Relaxed structures: CdZn7S8

Shear strain was applied to CdZn7S8 between [0001] and [1-100]. The strain is the decrease of the right angle between them, in hundredths of a radian. Indices refer to the conventional cell of the ordered crystal (P3m1). Only the atoms relaxed in the strained cells.

CdZn7S8 (P3m1), relaxed in PBE:
{"group": "P3m1", "cell": {"a": 3.884, "c": 25.535}, "sites": [["Cd", "1a", 0, 0, 0.0022], ["S", "1a", 0, 0, 0.102], ["S", "1a", 0, 0, 0.5923], ["S", "1b", "1/3", "2/3", 0.2246], ["S", "1b", "1/3", "2/3", 0.4699], ["S", "1b", "1/3", "2/3", 0.8375], ["S", "1c", "2/3", "1/3", 0.3474], ["S", "1c", "2/3", "1/3", 0.7147], ["S", "1c", "2/3", "1/3", 0.9594], ["Zn", "1a", 0, 0, 0.5], ["Zn", "1b", "1/3", "2/3", 0.1324], ["Zn", "1b", "1/3", "2/3", 0.3776], ["Zn", "1b", "1/3", "2/3", 0.7451], ["Zn", "1c", "2/3", "1/3", 0.255], ["Zn", "1c", "2/3", "1/3", 0.6225], ["Zn", "1c", "2/3", "1/3", 0.8676]]}

CdZn7S8 (P3m1), +1.8% shear strain between [0001] and [1-100], relaxed in PBE:
{"group": "Cm", "cell": {"a": 6.727, "b": 3.884, "c": 25.536, "beta": 91.03}, "sites": [["Cd", "2a", 0.0027, 0, 0.0022], ["S", "2a", 0.1648, 0.5, 0.2246], ["S", "2a", 0.1657, 0.5, 0.4699], ["S", "2a", 0.1677, 0.5, 0.8375], ["S", "2a", 0.3319, 0, 0.3474], ["S", "2a", 0.3336, 0, 0.7147], ["S", "2a", 0.3336, 0, 0.9594], ["S", "2a", 0.4969, 0.5, 0.102], ["S", "2a", 0.4996, 0.5, 0.5923], ["Zn", "2a", 0.0005, 0, 0.5], ["Zn", "2a", 0.1649, 0.5, 0.1324], ["Zn", "2a", 0.1668, 0.5, 0.3776], ["Zn", "2a", 0.1682, 0.5, 0.7451], ["Zn", "2a", 0.3328, 0, 0.255], ["Zn", "2a", 0.3343, 0, 0.6225], ["Zn", "2a", 0.336, 0, 0.8676]]}

CdZn7S8 (P3m1), +1.8% shear strain between [0001] and [1-100], relaxed in r2SCAN:
{"group": "Cm", "cell": {"a": 6.658, "b": 3.844, "c": 25.309, "beta": 91.03}, "sites": [["Cd", "2a", 0.0039, 0, 0.0025], ["S", "2a", 0.1637, 0.5, 0.2249], ["S", "2a", 0.1655, 0.5, 0.4699], ["S", "2a", 0.1687, 0.5, 0.8372], ["S", "2a", 0.3312, 0, 0.3476], ["S", "2a", 0.3342, 0, 0.7145], ["S", "2a", 0.3346, 0, 0.959], ["S", "2a", 0.4955, 0.5, 0.1024], ["S", "2a", 0.4999, 0.5, 0.5922], ["Zn", "2a", 0.0004, 0, 0.5001], ["Zn", "2a", 0.1637, 0.5, 0.1327], ["Zn", "2a", 0.1662, 0.5, 0.3778], ["Zn", "2a", 0.169, 0.5, 0.7449], ["Zn", "2a", 0.3319, 0, 0.2553], ["Zn", "2a", 0.3347, 0, 0.6224], ["Zn", "2a", 0.3371, 0, 0.8672]]}

CdZn7S8 (P3m1), +3.6% shear strain between [0001] and [1-100], relaxed in PBE:
{"group": "Cm", "cell": {"a": 6.728, "b": 3.884, "c": 25.539, "beta": 92.06}, "sites": [["Cd", "2a", 0.0064, 0, 0.0023], ["S", "2a", 0.161, 0.5, 0.2246], ["S", "2a", 0.1642, 0.5, 0.4699], ["S", "2a", 0.1708, 0.5, 0.8376], ["S", "2a", 0.3287, 0, 0.3474], ["S", "2a", 0.335, 0, 0.9594], ["S", "2a", 0.3354, 0, 0.7147], ["S", "2a", 0.4924, 0.5, 0.102], ["S", "2a", 0.4999, 0.5, 0.5923], ["Zn", "2a", 0.0005, 0, 0.5], ["Zn", "2a", 0.1617, 0.5, 0.1324], ["Zn", "2a", 0.1653, 0.5, 0.3776], ["Zn", "2a", 0.1716, 0.5, 0.7451], ["Zn", "2a", 0.3303, 0, 0.255], ["Zn", "2a", 0.3361, 0, 0.6225], ["Zn", "2a", 0.3406, 0, 0.8676]]}

CdZn7S8 (P3m1), +3.6% shear strain between [0001] and [1-100], relaxed in r2SCAN:
{"group": "Cm", "cell": {"a": 6.659, "b": 3.844, "c": 25.313, "beta": 92.06}, "sites": [["Cd", "2a", 0.0086, 0, 0.0026], ["S", "2a", 0.0001, 0, 0.5922], ["S", "2a", 0.1595, 0.5, 0.2248], ["S", "2a", 0.1639, 0.5, 0.4699], ["S", "2a", 0.1722, 0.5, 0.8372], ["S", "2a", 0.3278, 0, 0.3475], ["S", "2a", 0.3363, 0, 0.7145], ["S", "2a", 0.3366, 0, 0.959], ["S", "2a", 0.4901, 0.5, 0.1023], ["Zn", "2a", 0.0003, 0, 0.5001], ["Zn", "2a", 0.1596, 0.5, 0.1327], ["Zn", "2a", 0.1645, 0.5, 0.3778], ["Zn", "2a", 0.1726, 0.5, 0.7449], ["Zn", "2a", 0.3291, 0, 0.2552], ["Zn", "2a", 0.3366, 0, 0.6224], ["Zn", "2a", 0.3422, 0, 0.8673]]}

CdZn7S8 (P3m1), +5.4% shear strain between [0001] and [1-100], relaxed in PBE:
{"group": "Cm", "cell": {"a": 6.729, "b": 3.884, "c": 25.545, "beta": 93.09}, "sites": [["Cd", "2a", 0.01, 0, 0.0024], ["S", "2a", 0.1577, 0.5, 0.2246], ["S", "2a", 0.1627, 0.5, 0.4698], ["S", "2a", 0.1737, 0.5, 0.8376], ["S", "2a", 0.3257, 0, 0.3474], ["S", "2a", 0.3363, 0, 0.9594], ["S", "2a", 0.3369, 0, 0.7148], ["S", "2a", 0.4883, 0.5, 0.1019], ["S", "2a", 0.4999, 0.5, 0.5923], ["Zn", "2a", 0.0005, 0, 0.5], ["Zn", "2a", 0.1588, 0.5, 0.1323], ["Zn", "2a", 0.1639, 0.5, 0.3776], ["Zn", "2a", 0.1746, 0.5, 0.7452], ["Zn", "2a", 0.3282, 0, 0.255], ["Zn", "2a", 0.3377, 0, 0.6225], ["Zn", "2a", 0.345, 0, 0.8677]]}

CdZn7S8 (P3m1), +5.4% shear strain between [0001] and [1-100], relaxed in r2SCAN:
{"group": "Cm", "cell": {"a": 6.66, "b": 3.844, "c": 25.318, "beta": 93.09}, "sites": [["Cd", "2a", 0.0134, 0, 0.0027], ["S", "2a", 0.0003, 0, 0.5922], ["S", "2a", 0.1553, 0.5, 0.2248], ["S", "2a", 0.1622, 0.5, 0.4699], ["S", "2a", 0.176, 0.5, 0.8373], ["S", "2a", 0.3242, 0, 0.3475], ["S", "2a", 0.3382, 0, 0.7146], ["S", "2a", 0.3388, 0, 0.959], ["S", "2a", 0.4847, 0.5, 0.1021], ["Zn", "2a", 0.0002, 0, 0.5001], ["Zn", "2a", 0.1555, 0.5, 0.1326], ["Zn", "2a", 0.1626, 0.5, 0.3777], ["Zn", "2a", 0.1762, 0.5, 0.745], ["Zn", "2a", 0.3262, 0, 0.2552], ["Zn", "2a", 0.3383, 0, 0.6224], ["Zn", "2a", 0.3477, 0, 0.8674]]}
